Crystal record: LaAc3 (Pm-3m)

This crystal was built from Ac (Fm-3m) by replacing 25% of the Ac by La in an ordered pattern.

Method
The geometry is from r2SCAN (our DFT code, 590 eV cutoff) under symmetry constraints. Values from PBEsol (our DFT code) and the machine-learned potential PET-OMat-S follow a separate relaxation.

Computing times, on virtual CPUs of a shared Intel Xeon (Granite Rapids) server
Method | k-points | One run
r2SCAN (our DFT code) | 7×7×7 | 56 s on 1 CPU
r2SCAN (VASP) | 7×7×7 | not given
PBEsol (our DFT code) | 7×7×7 | 42 s on 1 CPU
PET-OMat-S | n/a | under 1 s on 1 CPU
One run is the wall time to compute the 4-atom cell from scratch, at fixed geometry with those k-points, plus any analysis of its bands, orbitals and charges, which differs between methods.

r2SCAN: This metal's shear constants change too much with the k-mesh or smearing to give. The density of states is a broadened average over interpolated bands, and can be 20% or more from the value at the Fermi level itself.

Structure
data_LaAc3
_symmetry_space_group_name_H-M 'Pm-3m'
_symmetry_Int_Tables_number 221
_cell_length_a 5.599
_cell_length_b 5.599
_cell_length_c 5.599
_cell_angle_alpha 90
_cell_angle_beta 90
_cell_angle_gamma 90
loop_
_atom_site_label
_atom_site_fract_x
_atom_site_fract_y
_atom_site_fract_z
La1 0 0 0
Ac1 0 0.5 0.5

Stability
At 0 K, PBEsol finds no imaginary vibration at the zone centre. Its r2SCAN energy of mixing from Ac and La in the Fm-3m structure is +9 meV/atom.

Properties
Method | Formation energy (eV/atom) | Volume per atom (Å³) | Bulk modulus (GPa) | Density of states within 0.4 eV of E_F (states/eV per atom)
r2SCAN | 0.015 | 43.88 | 22 | 1.61
PBEsol | 0.009 | 40.15 | 27 | 1.64
PET-OMat-S | 0.009 | 42.95 | 23 | n/a

It has no band gap in r2SCAN, and the states at the Fermi level are mainly Ac d and La d.